Relaxed structures: AgCu2

Films of AgCu2 with (11-20) faces were cut to different thicknesses. Each has the bulk's composition, and bare surfaces. Indices refer to the conventional cell of the ordered crystal (P-3m1). On the cubic axes of the simpler crystal in which Cu and Ag aren't told apart, (11-20) is of the type {110}. The in-plane lattice was held at the bulk's, and all atoms relaxed.

AgCu2 (P-3m1), relaxed in r2SCAN (VASP):
{"group": "P-3m1", "cell": {"a": 2.708, "c": 6.432}, "sites": [["Ag", "1b", 0, 0, 0.5], ["Cu", "2d", "1/3", "2/3", 0.8483]]}

AgCu2 (P-3m1), relaxed in PBEsol (GPAW):
{"group": "P-3m1", "cell": {"a": 2.689, "c": 6.415}, "sites": [["Ag", "1b", 0, 0, 0.5], ["Cu", "2d", "1/3", "2/3", 0.847]]}

The (11-20) surface of AgCu2 (P-3m1), 4.0 Å film, relaxed in r2SCAN (VASP):
9
Lattice="6.4394 0 0 0 4.6881 0 0 0 15.6949" pbc="T T F"
Ag 3.22 2.344 6.391
Cu 0.973 0.769 6.667
Cu 5.467 3.919 6.667
Ag 3.22 0 7.847
Cu 5.407 1.612 7.847
Cu 1.033 3.076 7.847
Cu 0.973 0.769 9.028
Cu 5.467 3.919 9.028
Ag 3.22 2.344 9.304

The (11-20) surface of AgCu2 (P-3m1), 4.0 Å film, relaxed in PBEsol (GPAW):
9
Lattice="6.416 0 0 0 4.6575 0 0 0 15.6949" pbc="T T F"
Ag 3.208 2.329 6.414
Cu 0.978 0.766 6.664
Cu 5.438 3.891 6.664
Ag 3.208 0 7.847
Cu 5.382 1.595 7.847
Cu 1.034 3.063 7.847
Cu 0.978 0.766 9.031
Cu 5.438 3.891 9.031
Ag 3.208 2.329 9.28

The (11-20) surface of AgCu2 (P-3m1), 5.4 Å film, relaxed in r2SCAN (VASP):
12
Lattice="6.4394 0 0 0 4.6881 0 0 0 17.0423" pbc="T T F"
Ag 3.22 2.344 6.371
Cu 0.972 0.767 6.773
Cu 5.467 3.921 6.773
Ag 3.22 0 7.758
Cu 5.413 1.609 7.806
Cu 1.026 3.079 7.806
Cu 1.026 0.735 9.237
Cu 5.413 3.953 9.237
Ag 3.22 2.344 9.285
Cu 5.467 1.577 10.27
Cu 0.972 3.111 10.27
Ag 3.22 0 10.671

The (11-20) surface of AgCu2 (P-3m1), 5.4 Å film, relaxed in PBEsol (GPAW):
12
Lattice="6.416 0 0 0 4.6575 0 0 0 17.0423" pbc="T T F"
Ag 3.208 2.329 6.401
Cu 0.977 0.764 6.766
Cu 5.439 3.893 6.766
Ag 3.208 0 7.767
Cu 5.388 1.593 7.81
Cu 1.028 3.065 7.81
Cu 1.028 0.736 9.232
Cu 5.388 3.921 9.232
Ag 3.208 2.329 9.275
Cu 5.439 1.564 10.276
Cu 0.977 3.093 10.276
Ag 3.208 0 10.642

The (11-20) surface of AgCu2 (P-3m1), 6.7 Å film, relaxed in r2SCAN (VASP):
15
Lattice="6.4394 0 0 0 4.6881 0 0 0 18.3898" pbc="T T F"
Ag 3.22 2.344 6.332
Cu 0.958 0.79 6.766
Cu 5.482 3.898 6.766
Ag 3.22 0 7.723
Cu 5.416 1.596 7.876
Cu 1.024 3.092 7.876
Cu 0.986 0.76 9.195
Ag 3.22 2.344 9.195
Cu 5.453 3.928 9.195
Cu 5.416 1.596 10.513
Cu 1.024 3.092 10.513
Ag 3.22 0 10.667
Cu 0.958 0.79 11.624
Cu 5.482 3.898 11.624
Ag 3.22 2.344 12.058

The (11-20) surface of AgCu2 (P-3m1), 6.7 Å film, relaxed in PBEsol (GPAW):
15
Lattice="6.416 0 0 0 4.6575 0 0 0 18.3898" pbc="T T F"
Ag 3.208 2.329 6.369
Cu 0.965 0.784 6.762
Cu 5.451 3.873 6.762
Ag 3.208 0 7.744
Cu 5.39 1.581 7.877
Cu 1.026 3.076 7.877
Cu 0.989 0.758 9.195
Ag 3.208 2.329 9.195
Cu 5.427 3.9 9.195
Cu 5.39 1.581 10.512
Cu 1.026 3.076 10.512
Ag 3.208 0 10.645
Cu 0.965 0.784 11.628
Cu 5.451 3.873 11.628
Ag 3.208 2.329 12.021
